Relaxed structures: PtAgF4

In PtAgF4, one Ag atom in 4 was replaced by Cd or Hg. All runs used one cell of 24 atoms, in which the atoms and the lattice relaxed.

Cd substituting for Ag in PtAgF4 (Fmmm), 1 in 4, relaxed in PBEsol:
{"group": "C222", "cell": {"a": 7.98, "b": 10.438, "c": 8.038}, "sites": [["Ag", "2a", 0, 0, 0], ["Ag", "2b", 0, 0.5, 0], ["Ag", "2d", 0, 0, 0.5], ["Cd", "2c", 0, 0.5, 0.5], ["F", "8l", 0.0686, 0.1268, 0.2594], ["F", "8l", 0.0806, 0.3852, 0.2651], ["F", "8l", 0.2376, 0.3811, 0.5818], ["F", "8l", 0.2445, 0.3787, 0.93], ["Pt", "4k", 0.25, 0.25, 0.2626], ["Pt", "4k", 0.25, 0.25, 0.7561]]}

Cd substituting for Ag in PtAgF4 (Fmmm), 1 in 4, relaxed in r2SCAN:
{"group": "C222", "cell": {"a": 7.907, "b": 10.514, "c": 8.071}, "sites": [["Ag", "2a", 0, 0, 0], ["Ag", "2b", 0, 0.5, 0], ["Ag", "2d", 0, 0, 0.5], ["Cd", "2c", 0, 0.5, 0.5], ["F", "8l", 0.0627, 0.1307, 0.2586], ["F", "8l", 0.0816, 0.3864, 0.2647], ["F", "8l", 0.2373, 0.382, 0.5817], ["F", "8l", 0.2455, 0.3792, 0.9283], ["Pt", "4k", 0.25, 0.25, 0.2614], ["Pt", "4k", 0.25, 0.25, 0.7552]]}

Cd substituting for Ag in PtAgF4 (Fmmm), 1 in 4, relaxed in HSE06 (doubtful: it relaxed to a cell whose proportions differ from the given one's by over 8%):
{"group": "C222", "cell": {"a": 7.496, "b": 11.012, "c": 8.601}, "sites": [["Ag", "2a", 0, 0, 0], ["Ag", "2b", 0, 0.5, 0], ["Ag", "2d", 0, 0, 0.5], ["Cd", "2c", 0, 0.5, 0.5], ["F", "8l", 0.0151, 0.1698, 0.2625], ["F", "8l", 0.1177, 0.4034, 0.272], ["F", "8l", 0.2295, 0.3752, 0.5825], ["F", "8l", 0.2378, 0.3716, 0.9085], ["Pt", "4k", 0.25, 0.25, 0.2657], ["Pt", "4k", 0.25, 0.25, 0.7455]]}

Hg substituting for Ag in PtAgF4 (Fmmm), 1 in 4, relaxed in PBEsol:
{"group": "C222", "cell": {"a": 8.038, "b": 10.481, "c": 8.063}, "sites": [["Ag", "2a", 0, 0, 0], ["Ag", "2b", 0, 0.5, 0], ["Ag", "2d", 0, 0, 0.5], ["F", "8l", 0.0734, 0.1243, 0.2569], ["F", "8l", 0.0785, 0.3817, 0.2582], ["F", "8l", 0.2447, 0.3794, 0.582], ["F", "8l", 0.2465, 0.3784, 0.9293], ["Hg", "2c", 0, 0.5, 0.5], ["Pt", "4k", 0.25, 0.25, 0.2589], ["Pt", "4k", 0.25, 0.25, 0.7564]]}

Hg substituting for Ag in PtAgF4 (Fmmm), 1 in 4, relaxed in r2SCAN:
{"group": "C222", "cell": {"a": 8.011, "b": 10.527, "c": 8.068}, "sites": [["Ag", "2a", 0, 0, 0], ["Ag", "2b", 0, 0.5, 0], ["Ag", "2d", 0, 0, 0.5], ["F", "8l", 0.0707, 0.1257, 0.2566], ["F", "8l", 0.0789, 0.3828, 0.2588], ["F", "8l", 0.2436, 0.38, 0.582], ["F", "8l", 0.2467, 0.3785, 0.9298], ["Hg", "2c", 0, 0.5, 0.5], ["Pt", "4k", 0.25, 0.25, 0.2585], ["Pt", "4k", 0.25, 0.25, 0.7566]]}

Hg substituting for Ag in PtAgF4 (Fmmm), 1 in 4, relaxed in HSE06 (doubtful: it relaxed to a cell whose proportions differ from the given one's by over 8%):
{"group": "C222", "cell": {"a": 7.517, "b": 11.071, "c": 8.632}, "sites": [["Ag", "2a", 0, 0, 0], ["Ag", "2b", 0, 0.5, 0], ["Ag", "2d", 0, 0, 0.5], ["F", "8l", 0.0141, 0.1717, 0.2599], ["F", "8l", 0.122, 0.4042, 0.2671], ["F", "8l", 0.2343, 0.3739, 0.5847], ["F", "8l", 0.2384, 0.3715, 0.9101], ["Hg", "2c", 0, 0.5, 0.5], ["Pt", "4k", 0.25, 0.25, 0.2631], ["Pt", "4k", 0.25, 0.25, 0.748]]}
